Cubic Ag4Cu4Bi3Sb from first principles

Ag4Cu4Bi3Sb was modelled from AgCuSb (F-43m) by replacing 75% of the Sb by Bi in an ordered pattern.

How was it computed?
r2SCAN: meta-GGA DFT (our DFT code), gave the structure
HSE06: hybrid DFT (our DFT code), relaxed for itself
PBEsol: plane-wave DFT (our DFT code), relaxed for itself
MACE-MPA-0: machine-learned potential, relaxed for itself

Computing times, on virtual CPUs of a shared AMD EPYC server
Method | k-points | One run
r2SCAN (our DFT code) | 5×5×5 | 47 s on 1 CPU
PBEsol (our DFT code) | 5×5×5 | 31 s on 1 CPU
r2SCAN+rVV10 (VASP) | 5×5×5 | not given
r2SCAN-L (VASP) | 5×5×5 | not given
HISS (our DFT code) | 5×5×5 | 2.6 min on 8 CPUs
HSE06 (our DFT code) | 5×5×5 | 2.7 min on 8 CPUs
MACE-MPA-0 | n/a | under 1 s on 1 CPU
One run is the wall time to compute the 12-atom cell from scratch, at fixed geometry with those k-points, plus any analysis of its bands, orbitals and charges, which differs between methods.

HSE06 tends to make a metal's bands too wide and its moments too large, so a GGA is often nearer to measurement. The density of states is a broadened average over interpolated bands, and can be 20% or more from the value at the Fermi level itself.

Where are the atoms?
The crystal is cubic (P-43m). Its primitive cell in POSCAR format:
Ag4Cu4Bi3Sb
1.0
-4.4379 4.4379 0
4.4379 4.4379 0
0 0 -6.2761
Cu Ag Bi Sb
4 4 3 1
Direct
0.0071 0.0071 0.9929
0.0071 0.4929 0.5071
0.4929 0.0071 0.5071
0.4929 0.4929 0.9929
0.25 0.25 0.25
0.25 0.75 0.75
0.75 0.25 0.75
0.75 0.75 0.25
0.75 0.75 0.75
0.75 0.25 0.25
0.25 0.75 0.25
0.25 0.25 0.75

What is known of its stability?
At 0 K, r2SCAN finds no imaginary vibration at the zone centre. In r2SCAN it is unstable against its elements.

What does the calculation predict?
Property | r2SCAN | HSE06 | PBEsol | MACE-MPA-0
Formation energy (eV/atom) | 0.123 | 0.068 | 0.112 | 0.096
Volume per atom (Å³) | 20.60 | 20.88 | 20.04 | 21.33
Bulk modulus (GPa) | n/a | 73 | 86 | 61
Density of states within 0.4 eV of E_F (states/eV per atom) | 0.36 | 0.32 | 0.36 | n/a

It has no band gap in r2SCAN. It has none in HISS or HSE06 either.